Relaxed structures: V3W

Films of V3W with (001) faces were cut to different thicknesses. Each has the bulk's composition, and bare surfaces. Indices refer to the conventional cell of the ordered crystal (Cmcm). On the cubic axes of the simpler crystal in which V and W aren't told apart, (001) is of the type {110}. The in-plane lattice was held at the bulk's, and all atoms relaxed.

V3W (Cmcm), relaxed in r2SCAN (VASP):
{"group": "Cmcm", "cell": {"a": 6.063, "b": 8.548, "c": 4.301}, "sites": [["V", "4c", 0, 0.1216, 0.75], ["V", "8g", 0.2484, 0.1246, 0.25], ["W", "4c", 0, 0.3726, 0.25]]}

V3W (Cmcm), relaxed in PBEsol (GPAW):
{"group": "Cmcm", "cell": {"a": 6.026, "b": 8.511, "c": 4.269}, "sites": [["V", "4c", 0, 0.1225, 0.75], ["V", "8g", 0.248, 0.1247, 0.25], ["W", "4c", 0, 0.373, 0.25]]}

The (001) surface of V3W (Cmcm), 4.3 Å film, relaxed in r2SCAN (VASP):
8
Lattice="5.2402 0.0045 0 -1.7368 4.9441 0 0 0 15.1345" pbc="T T F"
W 0.881 3.091 6.538
V 1.751 0.615 6.59
V 3.506 3.093 6.59
V 4.377 0.615 6.67
V -0.002 1.856 8.544
V -0.874 4.333 8.465
V 1.752 4.334 8.544
W 2.623 1.858 8.597

The (001) surface of V3W (Cmcm), 4.3 Å film, relaxed in PBEsol (GPAW):
8
Lattice="5.2141 0.0006 0 -1.7318 4.9181 0 0 0 15.1345" pbc="T T F"
W 0.876 3.072 6.549
V 1.739 0.607 6.598
V 3.488 3.077 6.598
V 4.351 0.611 6.659
V -0.005 1.842 8.537
V -0.869 4.307 8.475
V 1.743 4.312 8.537
W 2.606 1.847 8.585

The (001) surface of V3W (Cmcm), 6.4 Å film, relaxed in r2SCAN (VASP):
12
Lattice="5.2402 0.0045 0 -1.7368 4.9441 0 0 0 17.269" pbc="T T F"
W 0.883 3.09 6.513
V 1.719 0.597 6.55
V 4.381 0.613 6.558
V 3.511 3.129 6.55
W 2.634 1.85 8.635
V 0.007 1.858 8.635
V -0.876 4.334 8.635
V 1.754 4.325 8.635
V 1.719 0.597 10.719
V 4.381 0.613 10.711
V 3.511 3.129 10.719
W 0.883 3.09 10.756

The (001) surface of V3W (Cmcm), 6.4 Å film, relaxed in PBEsol (GPAW):
12
Lattice="5.2141 0.0006 0 -1.7318 4.9181 0 0 0 17.269" pbc="T T F"
W 0.875 3.072 6.525
V 1.714 0.594 6.561
V 4.356 0.608 6.567
V 3.492 3.105 6.561
V 0.004 1.845 8.635
W 2.617 1.839 8.635
V -0.872 4.309 8.635
V 1.743 4.302 8.635
V 1.714 0.594 10.708
V 4.356 0.608 10.702
W 0.875 3.072 10.744
V 3.492 3.105 10.708

The (001) surface of V3W (Cmcm), 8.5 Å film, relaxed in r2SCAN (VASP):
16
Lattice="5.2402 0.0045 0 -1.7368 4.9441 0 0 0 19.4035" pbc="T T F"
W 0.878 3.093 6.542
V 1.727 0.595 6.596
V 4.39 0.606 6.617
V 3.516 3.122 6.596
V 0.005 1.85 8.621
W 2.637 1.848 8.635
V -0.877 4.335 8.607
V 1.76 4.329 8.621
V 1.743 0.62 10.783
V 4.38 0.613 10.797
W 0.867 3.101 10.769
V 3.498 3.099 10.783
V -0.013 1.826 12.808
V -0.886 4.342 12.787
V 1.776 4.354 12.808
W 2.626 1.855 12.861

The (001) surface of V3W (Cmcm), 8.5 Å film, relaxed in PBEsol (GPAW):
16
Lattice="5.2141 0.0006 0 -1.7318 4.9181 0 0 0 19.4035" pbc="T T F"
V 1.72 0.592 6.609
V 4.362 0.604 6.618
W 0.873 3.074 6.557
V 3.496 3.1 6.609
V 0.002 1.838 8.626
W 2.62 1.837 8.641
V -0.873 4.31 8.615
V 1.75 4.307 8.626
V 1.733 0.612 10.777
V 4.355 0.609 10.788
W 0.862 3.082 10.763
V 3.481 3.081 10.777
V -0.013 1.818 12.795
W 2.609 1.845 12.846
V -0.879 4.315 12.786
V 1.763 4.327 12.795
